Computed properties of TaTiW2 (P42/mmc)

This crystal was derived from TaNbW2 (Fm-3m) by replacing Nb by Ti, then rearranging the Ti and Ta atoms into a pattern of space group P42/mmc.

How was it computed?
r2SCAN: meta-GGA DFT (VASP), gave the structure
HSE06: hybrid DFT (VASP), at the r2SCAN geometry
PBEsol: plane-wave DFT (GPAW), relaxed for itself

Computing times, on virtual CPUs of a shared Intel Xeon server
Method | k-points | One run
r2SCAN (VASP) | 5×5×5 | not given
r2SCAN (GPAW) | 5×5×5 | 27 min on 8 CPUs
PBEsol (GPAW) | 5×5×5 | 3.5 min on 8 CPUs
TPSS (VASP) | 5×5×5 | not given
M11-L (VASP) | 5×5×5 | not given
HSE06 (VASP) | 6×6×6 | not given
One run is the wall time to compute the 16-atom cell from scratch, at fixed geometry with those k-points, plus any analysis of its bands, orbitals and charges, which differs between methods. HSE06 (VASP) takes its exact exchange from every second k-point along each axis.

HSE06 tends to make a metal's bands too wide and its moments too large, so a GGA is often nearer to measurement. The density of states is a broadened average over interpolated bands, and can be 20% or more from the value at the Fermi level itself. The k-mesh alone can make changes of about 3% in the density of states, so its trend here is hardly resolved.

Where are the atoms?
data_TaTiW2
_symmetry_space_group_name_H-M 'P42/mmc'
_symmetry_Int_Tables_number 131
_cell_length_a 6.401
_cell_length_b 6.401
_cell_length_c 6.416
_cell_angle_alpha 90
_cell_angle_beta 90
_cell_angle_gamma 90
loop_
_atom_site_label
_atom_site_fract_x
_atom_site_fract_y
_atom_site_fract_z
Ti1 0 0.5 0
Ti2 0.5 0.5 0
Ta1 0 0 0
Ta2 0.5 0 0
W1 0.2505 0.2505 0.25

What does the calculation predict?
Method | Formation energy (eV/atom) | Volume per atom (Å³) | Density of states within 0.4 eV of E_F (states/eV per atom)
r2SCAN | 0.020 | 16.43 | 1.15
HSE06 | n/a | n/a | 0.95
PBEsol | 0.000 | 16.07 | 1.14

It has no band gap in r2SCAN, and the states at the Fermi level are mainly W d and Ti d. It has none in HSE06 either.

What is known of its stability?
At 0 K, the machine-learned potential PET-OMat-S finds no imaginary vibration at the zone centre. In r2SCAN another ordering, of space group Fm-3m, lies 10 meV/atom lower.